Crystal record: Sc2CrMnCSi2 (Cm)

This crystal was built from Sc2CrMnCSi2 (Cm) by rearranging the Cr and Mn atoms into a pattern of space group Cm.

Method
We optimised the atoms and lattice with plane-wave r2SCAN in our DFT code, keeping the symmetry. For comparison we relaxed it with PBEsol (our DFT code).

Computing times, on virtual CPUs of a shared AMD EPYC server
Method | k-points | One run
r2SCAN (our DFT code) | 6×5×5 | 2.5 min on 6 CPUs
r2SCAN (VASP) | 6×5×5 | not given
PBEsol (our DFT code) | 6×5×5 | 88 s on 8 CPUs
v2-sregTM (VASP) | 6×5×5 | not given
r2SCAN (our DFT code, second run) | 6×5×5 | 2.9 min on 4 CPUs
PBEsol+DMFT (w2dynamics) | 6×6×6 | not given
One run is the wall time to compute the 21-atom cell from scratch, at fixed geometry with those k-points, plus any analysis of its bands, orbitals and charges, which differs between methods. DMFT's k-points and times are for primitive cells, which can have fewer atoms, and one run covers its bands and all the iterations of its loop.

r2SCAN tends to overstate a metal's moments. The formation energy's elemental references include diamond-cubic C and antiferromagnetic fcc Mn. Bulk Sc2CrMnCSi2 (Cm order with 33% unlike pairs) was computed with parallel spins. At its relaxed geometry under PBEsol, the lower of two antiparallel starts ends within 15 meV per magnetic atom, so the true order is left open. That test may not hold for r2SCAN, which finds much larger moments.

Properties
Property | Method and value
Formation energy (eV/atom) | PBEsol gives −0.660
Spin moment per atom (μB) | PBEsol gives 0.10
Volume per atom (Å³) | PBEsol gives 13.75

The hybrid HSE06 in our DFT code has no result, as its electronic state failed the program's own checks. Dynamical mean-field theory (PBEsol+DMFT in w2dynamics; U = 4.5 eV and J = 0.7 eV on Cr d; U = 6 eV and J = 0.76 eV on Mn d) describes the paramagnet at 600 K. Such results depend on U and J. The paramagnet is a metal whose quasiparticles are damped, so its mass enhancement is rough. It has a mass enhancement of 1.7 and unscreened d moments of up to 0.9 μB.

Stability
At 0 K, the machine-learned potential MACE-MPA-0 finds no imaginary vibration in a supercell of 42 atoms. In r2SCAN another ordering, of space group Cm, lies 13 meV/atom lower.

Structure
The crystal is monoclinic, Cm (No. 8), with a = 10.334 Å, b = 10.742 Å, c = 6.649 Å, β = 125.2°. Its sites are C 4b (0.2368, 0.3335, 0.288), 2a (0.2411, 0, 0.289); Si 4b (0.1030, 0.3334, 0.628), 2a (0.0950, 0, 0.610), 4b (0.3773, 0.3367, 0.956), 2a (0.3707, 0, 0.944); Sc 4b (0.1688, 0.1674, 0.002), 2a (0.6723, 0, 0.007), 4b (0.3072, 0.1692, 0.573), 2a (0.8058, 0, 0.572); Cr 4b (0.0318, 0.3339, 0.207), 2a (0.4445, 0, 0.366); Mn 2a (0.0375, 0, 0.204), 4b (0.4427, 0.3311, 0.370).